Mg2CdZnS3Te (Pm)

This crystal was built from Cd3ZnS3Te (Pm; itself made from CdS by substitution) by replacing 66.7% of the Cd by Mg in an ordered pattern.

Method
The geometry is from PBEsol (GPAW, 550 eV cutoff) under symmetry constraints. Single-point runs followed with the hybrid HSE06 (VASP). Values from the machine-learned potential PET-MAD-S 1.6 follow a separate relaxation.

Computing times, on virtual CPUs of a shared Intel Xeon server
Method | k-points | One run
PBEsol (GPAW) | 4×6×4 | 5 min on 2 CPUs
HLE17 (VASP) | 4×6×4 | not given
HSEsol (VASP) | 2×4×2 | not given
HSE06 (VASP) | 2×4×2 | not given
PET-MAD-S 1.6 | n/a | under 1 s on 1 CPU
One run is the wall time to compute the 8-atom cell from scratch, at fixed geometry with those k-points, plus any analysis of its bands, orbitals and charges, which differs between methods.

Spin-orbit coupling is left out of the properties listed below, though the crystal holds Te. The formation energy's elemental references include the S8 molecule.

Structure
The crystal is monoclinic, Pm (No. 6), with a = 6.647 Å, b = 4.144 Å, c = 7.092 Å, β = 90.6°. Its sites are S 1a (0.137, 0, 0.837), 1b (0.118, 1/2, 0.330), 1a (0.606, 0, 0.163); Zn 1a (0.488, 0, 0.854); Mg 1b (0.047, 1/2, 0.670), 1b (0.484, 1/2, 0.307); Cd 1a (0.986, 0, 0.163); Te 1b (0.626, 1/2, 0.677).

Properties
Property | Method and value
Band gap (eV) | PBEsol gives 1.47, HSE06 gives 2.50
Formation energy (eV/atom) | PBEsol gives −0.940, PET-MAD-S 1.6 gives −1.159
Volume per atom (Å³) | PBEsol gives 24.41, PET-MAD-S 1.6 gives 24.84
Bulk modulus (GPa) | PBEsol gives 56, PET-MAD-S 1.6 gives 55

In PBEsol the gap is direct; the valence edge is mainly Te p; the conduction edge is mainly S s and Cd s.

Stability
At 0 K, PBEsol finds no imaginary vibration at the zone centre. Its PBEsol energy of mixing from Cd3ZnS3Te and Mg3ZnS3Te in the Pm structure is +13 meV/atom.